Relaxed structures: Mn6B2Si

One point defect at a time was put into Mn6B2Si: B vacancy (10-fold site); Si vacancy (10-fold site); Si vacancy (12-fold site). The perfect cell has 36 atoms. Its lattice was held, and the atoms relaxed.

Mn6B2Si (Immm), relaxed in r2SCAN+rVV10:
{"group": "Immm", "cell": {"a": 6.635, "b": 6.744, "c": 7.484}, "sites": [["B", "4g", 0, 0.3479, 0], ["B", "4j", 0, 0.5, 0.3797], ["Mn", "8l", 0, 0.1964, 0.2454], ["Mn", "8m", 0.204, 0.5, 0.1786], ["Mn", "8n", 0.207, 0.3076, 0.5], ["Si", "2a", 0, 0, 0], ["Si", "2c", 0, 0, 0.5]]}

A neutral B vacancy (10-fold site) in Mn6B2Si (Immm), 36-atom cell, spin-polarized, relaxed in r2SCAN:
{"group": "Pmm2", "cell": {"a": 6.648, "b": 7.496, "c": 6.758}, "sites": [["B", "1a", 0, 0, 0.6484], ["B", "1d", 0.5, 0.5, 0.1431], ["B", "1d", 0.5, 0.5, 0.8564], ["B", "2g", 0, 0.384, 0.4991], ["B", "2h", 0.5, 0.1149, 0.9992], ["Mn", "2e", 0.2887, 0, 0.1949], ["Mn", "2e", 0.2891, 0, 0.8021], ["Mn", "2f", 0.212, 0.5, 0.3044], ["Mn", "2f", 0.212, 0.5, 0.6975], ["Mn", "2g", 0, 0.2347, 0.2174], ["Mn", "2g", 0, 0.2486, 0.7888], ["Mn", "2h", 0.5, 0.2527, 0.7102], ["Mn", "2h", 0.5, 0.2531, 0.2891], ["Mn", "4i", 0.2006, 0.1796, 0.4988], ["Mn", "4i", 0.2961, 0.3174, 0.0001], ["Si", "1a", 0, 0, 0.9953], ["Si", "1b", 0, 0.5, 0.0078], ["Si", "1c", 0.5, 0, 0.4981], ["Si", "1d", 0.5, 0.5, 0.5005]]}

A neutral B vacancy (10-fold site) in Mn6B2Si (Immm), 36-atom cell, spin-polarized, relaxed in PBEsol (doubtful):
{"group": "Pmm2", "cell": {"a": 6.642, "b": 7.476, "c": 6.74}, "sites": [["B", "1a", 0, 0, 0.6557], ["B", "1d", 0.5, 0.5, 0.1426], ["B", "1d", 0.5, 0.5, 0.8542], ["B", "2g", 0, 0.3806, 0.4993], ["B", "2h", 0.5, 0.1196, 0.9997], ["Mn", "2e", 0.2931, 0, 0.1918], ["Mn", "2e", 0.2931, 0, 0.8073], ["Mn", "2f", 0.2065, 0.5, 0.6918], ["Mn", "2f", 0.2091, 0.5, 0.3066], ["Mn", "2g", 0, 0.235, 0.2104], ["Mn", "2g", 0, 0.2477, 0.8023], ["Mn", "2h", 0.5, 0.2546, 0.6946], ["Mn", "2h", 0.5, 0.256, 0.2985], ["Mn", "4i", 0.1999, 0.173, 0.5009], ["Mn", "4i", 0.2976, 0.3212, 0.9969], ["Si", "1a", 0, 0, 0.9988], ["Si", "1b", 0, 0.5, 0.0088], ["Si", "1c", 0.5, 0, 0.4961], ["Si", "1d", 0.5, 0.5, 0.499]]}

A neutral B vacancy (10-fold site) in Mn6B2Si (Immm), 36-atom cell, spin-polarized, relaxed in r2SCAN+rVV10:
{"group": "Pmm2", "cell": {"a": 6.635, "b": 7.484, "c": 6.744}, "sites": [["B", "1a", 0, 0, 0.6465], ["B", "1d", 0.5, 0.5, 0.1427], ["B", "1d", 0.5, 0.5, 0.8569], ["B", "2g", 0, 0.3841, 0.4991], ["B", "2h", 0.5, 0.1149, 0.9994], ["Mn", "2e", 0.2882, 0, 0.1955], ["Mn", "2e", 0.2888, 0, 0.8017], ["Mn", "2f", 0.212, 0.5, 0.6978], ["Mn", "2f", 0.2122, 0.5, 0.3042], ["Mn", "2g", 0, 0.2347, 0.2175], ["Mn", "2g", 0, 0.2484, 0.7886], ["Mn", "2h", 0.5, 0.2527, 0.7102], ["Mn", "2h", 0.5, 0.2532, 0.2893], ["Mn", "4i", 0.2013, 0.1803, 0.4986], ["Mn", "4i", 0.2957, 0.3171, 0.0002], ["Si", "1a", 0, 0, 0.9955], ["Si", "1b", 0, 0.5, 0.0078], ["Si", "1c", 0.5, 0, 0.4983], ["Si", "1d", 0.5, 0.5, 0.5007]]}

A neutral Si vacancy (10-fold site) in Mn6B2Si (Immm), 36-atom cell, spin-polarized, relaxed in r2SCAN:
{"group": "Pmmm", "cell": {"a": 6.648, "b": 6.758, "c": 7.496}, "sites": [["B", "2m", 0, 0.3618, 0], ["B", "2p", 0.5, 0.1451, 0.5], ["B", "2r", 0, 0.5, 0.3845], ["B", "2s", 0.5, 0, 0.1157], ["Mn", "4u", 0, 0.2016, 0.2384], ["Mn", "4v", 0.5, 0.2894, 0.2531], ["Mn", "4w", 0.301, 0, 0.3206], ["Mn", "4x", 0.2035, 0.5, 0.1838], ["Mn", "4y", 0.2779, 0.1925, 0], ["Mn", "4z", 0.2127, 0.3017, 0.5], ["Si", "1c", 0, 0, 0.5], ["Si", "1f", 0.5, 0.5, 0], ["Si", "1h", 0.5, 0.5, 0.5]]}

A neutral Si vacancy (10-fold site) in Mn6B2Si (Immm), 36-atom cell, spin-polarized, relaxed in PBEsol (doubtful):
{"group": "Pmmm", "cell": {"a": 6.642, "b": 6.74, "c": 7.476}, "sites": [["B", "2m", 0, 0.3594, 0], ["B", "2p", 0.5, 0.1505, 0.5], ["B", "2r", 0, 0.5, 0.3814], ["B", "2s", 0.5, 0, 0.1174], ["Mn", "4u", 0, 0.1928, 0.2336], ["Mn", "4v", 0.5, 0.299, 0.2535], ["Mn", "4w", 0.2971, 0, 0.3214], ["Mn", "4x", 0.2025, 0.5, 0.1792], ["Mn", "4y", 0.2812, 0.1865, 0], ["Mn", "4z", 0.2063, 0.3056, 0.5], ["Si", "1c", 0, 0, 0.5], ["Si", "1f", 0.5, 0.5, 0], ["Si", "1h", 0.5, 0.5, 0.5]]}

A neutral Si vacancy (10-fold site) in Mn6B2Si (Immm), 36-atom cell, spin-polarized, relaxed in r2SCAN+rVV10:
{"group": "Pmmm", "cell": {"a": 6.635, "b": 6.744, "c": 7.484}, "sites": [["B", "2m", 0, 0.3604, 0], ["B", "2p", 0.5, 0.1411, 0.5], ["B", "2r", 0, 0.5, 0.3847], ["B", "2s", 0.5, 0, 0.1156], ["Mn", "4u", 0, 0.2026, 0.2387], ["Mn", "4v", 0.5, 0.2889, 0.2534], ["Mn", "4w", 0.2981, 0, 0.3182], ["Mn", "4x", 0.203, 0.5, 0.1835], ["Mn", "4y", 0.2766, 0.1918, 0], ["Mn", "4z", 0.2121, 0.3009, 0.5], ["Si", "1c", 0, 0, 0.5], ["Si", "1f", 0.5, 0.5, 0], ["Si", "1h", 0.5, 0.5, 0.5]]}

A neutral Si vacancy (12-fold site) in Mn6B2Si (Immm), 36-atom cell, spin-polarized, relaxed in r2SCAN:
{"group": "Pmmm", "cell": {"a": 6.648, "b": 6.758, "c": 7.496}, "sites": [["B", "2m", 0, 0.3465, 0], ["B", "2p", 0.5, 0.1393, 0.5], ["B", "2r", 0, 0.5, 0.3864], ["B", "2s", 0.5, 0, 0.1179], ["Mn", "4u", 0, 0.206, 0.257], ["Mn", "4v", 0.5, 0.2876, 0.2537], ["Mn", "4w", 0.2887, 0, 0.32], ["Mn", "4x", 0.2018, 0.5, 0.1829], ["Mn", "4y", 0.2888, 0.1955, 0], ["Mn", "4z", 0.2132, 0.3021, 0.5], ["Si", "1a", 0, 0, 0], ["Si", "1f", 0.5, 0.5, 0], ["Si", "1h", 0.5, 0.5, 0.5]]}

A neutral Si vacancy (12-fold site) in Mn6B2Si (Immm), 36-atom cell, spin-polarized, relaxed in PBEsol (doubtful):
{"group": "Pmmm", "cell": {"a": 6.642, "b": 6.74, "c": 7.476}, "sites": [["B", "2m", 0, 0.3422, 0], ["B", "2p", 0.5, 0.149, 0.5], ["B", "2r", 0, 0.5, 0.3818], ["B", "2s", 0.5, 0, 0.1221], ["Mn", "4u", 0, 0.1913, 0.2584], ["Mn", "4v", 0.5, 0.2997, 0.2536], ["Mn", "4w", 0.2904, 0, 0.3277], ["Mn", "4x", 0.1995, 0.5, 0.1761], ["Mn", "4y", 0.2934, 0.1922, 0], ["Mn", "4z", 0.2058, 0.3045, 0.5], ["Si", "1a", 0, 0, 0], ["Si", "1f", 0.5, 0.5, 0], ["Si", "1h", 0.5, 0.5, 0.5]]}

A neutral Si vacancy (12-fold site) in Mn6B2Si (Immm), 36-atom cell, spin-polarized, relaxed in r2SCAN+rVV10:
{"group": "Pmmm", "cell": {"a": 6.635, "b": 6.744, "c": 7.484}, "sites": [["B", "2m", 0, 0.3478, 0], ["B", "2p", 0.5, 0.1395, 0.5], ["B", "2r", 0, 0.5, 0.3865], ["B", "2s", 0.5, 0, 0.1181], ["Mn", "4u", 0, 0.2058, 0.2573], ["Mn", "4v", 0.5, 0.2876, 0.2536], ["Mn", "4w", 0.2882, 0, 0.3207], ["Mn", "4x", 0.2024, 0.5, 0.1835], ["Mn", "4y", 0.2884, 0.1955, 0], ["Mn", "4z", 0.2135, 0.3019, 0.5], ["Si", "1a", 0, 0, 0], ["Si", "1f", 0.5, 0.5, 0], ["Si", "1h", 0.5, 0.5, 0.5]]}
